Relaxed structures: Au12In3Bi

One point defect at a time was put into Au12In3Bi: Au vacancy (site 3 of 7); In interstitial. The perfect cell has 32 atoms. Its lattice was held, and the atoms relaxed.

A neutral Au vacancy (site 3 of 7) in Au12In3Bi (Amm2), 32-atom cell, relaxed in r2SCAN:
31
Lattice="-4.7145 -6.2376 5.1866 4.7145 6.2376 5.1866 -4.7145 6.2376 -5.1866" pbc="T T T"
In -7.074 2.913 -1.803
In -2.355 2.913 -1.803
Au -2.284 6.217 -1.485
Au -4.715 4.54 -0.89
Au -4.715 1.511 -0.75
Au -2.308 4.35 0.732
Au -2.407 8.08 0.683
Au -7.06 1.431 1.062
Au -2.369 1.431 1.062
Bi 0 6.214 1.46
Au -4.715 3.093 1.711
Au 0 9.54 1.709
In -4.715 -0.028 1.889
Au 0 2.916 1.867
In 0 0.048 2.076
In -2.32 3.263 3.456
In 2.32 3.263 3.456
Au -2.328 6.271 3.454
Au 2.328 6.271 3.454
Au -2.431 -0.02 3.702
Au -4.715 -1.959 4.21
Au -4.715 1.832 4.274
Au 0 4.723 4.256
Au -4.714 4.785 4.267
Au -4.715 -4.856 4.48
Au -2.406 -1.888 5.918
Au -2.307 1.843 5.869
Au -2.394 4.836 6.123
Au 2.394 4.836 6.123
Bi 0 0.141 6.653
Au 0 3.277 6.704

A neutral Au vacancy (site 3 of 7) in Au12In3Bi (Amm2), 32-atom cell, relaxed in PBEsol:
31
Lattice="-4.7124 -6.1203 5.1244 4.7124 6.1203 5.1244 -4.7124 6.1203 -5.1244" pbc="T T T"
In -7.073 2.9 -1.752
In -2.351 2.9 -1.752
Au -2.309 6.113 -1.5
Au -4.712 4.429 -0.901
Au -4.712 1.474 -0.769
Au -2.385 7.891 0.72
Au -2.334 4.345 0.766
Au -7.07 1.425 0.982
Au -2.355 1.425 0.982
Bi 0 6.124 1.51
Au -4.712 3.031 1.682
Au 0 9.323 1.657
In -4.712 -0.013 1.837
Au 0 2.927 1.772
In 0 0.055 1.998
In -2.294 3.134 3.417
In 2.294 3.134 3.417
Au -2.339 6.117 3.423
Au 2.339 6.117 3.423
Au -2.404 -0.008 3.624
Au -4.712 -1.828 4.192
Au -4.712 1.765 4.208
Au 0 4.605 4.249
Au -4.712 4.679 4.233
Au -4.712 -4.725 4.375
Au -2.327 1.771 5.845
Au -2.378 -1.776 5.89
Au -2.381 4.721 6.051
Au 2.381 4.721 6.051
Bi 0 0.112 6.596
Au 0 3.174 6.685

A neutral In interstitial in Au12In3Bi (Amm2), 32-atom cell, relaxed in r2SCAN:
33
Lattice="-4.7145 -6.2376 5.1866 4.7145 6.2376 5.1866 -4.7145 6.2376 -5.1866" pbc="T T T"
In -4.362 6.625 -3.309
In -7.081 2.482 -1.994
Au -1.922 6.233 -1.846
In -2.358 2.894 -1.684
Au -4.63 1.35 -1.077
Au -4.315 4.948 -1.128
Au -6.882 1.369 0.599
Au -2.339 7.225 0.733
Au -2.384 4.427 0.76
Au -2.369 1.374 0.94
Au -4.679 3.001 1.27
Bi 0.28 6.198 1.422
In -4.562 -0.171 1.487
Au -0.265 3.037 1.8
Au 0.083 9.324 1.818
Au -1.839 -1.155 2.281
Au -2.516 5.946 3.321
In -2.647 3.166 3.375
Au 2.364 6.044 3.698
Au -3.233 0.468 3.88
Au -5.238 2.278 4.106
Au -0.171 4.644 4.153
Au -4.749 -1.96 4.346
Au -4.759 -4.779 4.376
Au 0.065 1.739 4.352
Au -4.744 4.927 4.802
Au -2.095 -1.778 5.142
In 2.153 3.665 5.332
Au -2.303 1.987 5.953
Au -2.285 4.781 6.096
Bi -0.306 -0.072 6.772
Au 0.004 3.15 6.983
In -2.42 -2.769 7.655

A neutral In interstitial in Au12In3Bi (Amm2), 32-atom cell, relaxed in PBEsol:
33
Lattice="-4.7124 -6.1203 5.1244 4.7124 6.1203 5.1244 -4.7124 6.1203 -5.1244" pbc="T T T"
In -4.317 6.396 -3.365
In -7.082 2.48 -1.977
Au -1.98 6.093 -1.809
In -2.332 2.913 -1.674
Au -4.629 1.445 -1.058
Au -4.358 4.764 -1.06
Au -6.853 1.351 0.586
Au -2.537 7.195 0.674
Au -2.363 4.401 0.759
Au -2.389 1.351 0.898
Au -4.661 2.948 1.374
Bi 0.137 6.094 1.435
In -4.562 -0.155 1.521
Au -0.263 2.946 1.678
Au 0.067 9.232 1.709
Au -1.822 -1.041 2.396
In 2.218 3.299 2.541
Au -2.309 5.862 3.265
In -2.579 3.071 3.366
Au 2.311 6.012 3.597
Au -3.262 0.461 3.95
Au -5.262 2.205 4.111
Au -0.067 4.437 4.117
Au -4.725 -1.91 4.189
Au -0.143 1.545 4.193
Au -4.747 -4.669 4.303
Au -4.632 4.845 4.505
Au -2.149 -1.787 5.2
In 2.299 3.791 5.328
Au -2.318 1.891 6.019
Au -2.229 4.666 5.968
Bi -0.29 -0.143 6.755
Au 0.072 3.026 6.76
